Crystal record: La3Au3SbAs2H3 (R3)

This crystal was derived from LaAuAsH (P3m1) by replacing 33.3% of the As by Sb in an ordered pattern.

Structure relaxed by HSE06 in our DFT code. Also run on that structure: PBEsol+D3(BJ)+SOC (GPAW). Relaxed separately: r2SCAN (our DFT code).

Computing times, on virtual CPUs of a shared AMD EPYC server
Method | k-points | One run
HSE06 (our DFT code) | 4×4×4 | 91 s on 2 CPUs
r2SCAN (our DFT code) | 4×4×4 | 42 s on 1 CPU
PBEsol+D3(BJ)+SOC (GPAW) | 4×4×4 | not given
mBJ (VASP) | 4×4×4 | not given
mTASK (VASP) | 4×4×4 | not given
DD-r2SCANH (VASP) | 3×3×3 | not given
One run is the wall time to compute the 12-atom cell from scratch, at fixed geometry with those k-points, plus any analysis of its bands, orbitals and charges, which differs between methods. One run of DD-r2SCANH (VASP) leaves out the run for its permittivity.

The crystal is trigonal (R3). Its primitive cell in POSCAR format:
La3Au3SbAs2H3
1.0
4.4205 0 4.593
-2.2102 3.8283 4.593
-2.2102 -3.8283 4.593
H Sb As La Au
3 1 2 3 3
Direct
0.0116 0.3592 0.6953
0.362 0.6783 0.0258
0.6925 0.0287 0.3449
0.5249 0.1915 0.8582
0.8751 0.5418 0.2084
0.2015 0.8681 0.5348
0.0155 0.9943 0.9977
0.3277 0.331 0.3489
0.6644 0.6822 0.661
0.1288 0.5023 0.8208
0.4874 0.7954 0.169
0.8357 0.1541 0.4621

La has 3 H at 2.55 to 2.58 and 2 Sb at 3.30 to 3.60 Å.

At 0 K, HSE06 finds no imaginary vibration at the zone centre. Its HSE06 energy of mixing from LaAuAsH and LaAuSbH in the P3m1 structure is +3 meV/atom.

Property | HSE06 | r2SCAN | PBEsol+D3(BJ)+SOC
Band gap (eV) | 0.69 | 0.64 | 0.40
Formation energy (eV/atom) | −0.884 | −0.886 | n/a
Volume per atom (Å³) | 19.43 | 19.59 | n/a
Harmonic-mean hole mass (m_e) | n/a | 0.23 | n/a

In HSE06 the gap is indirect.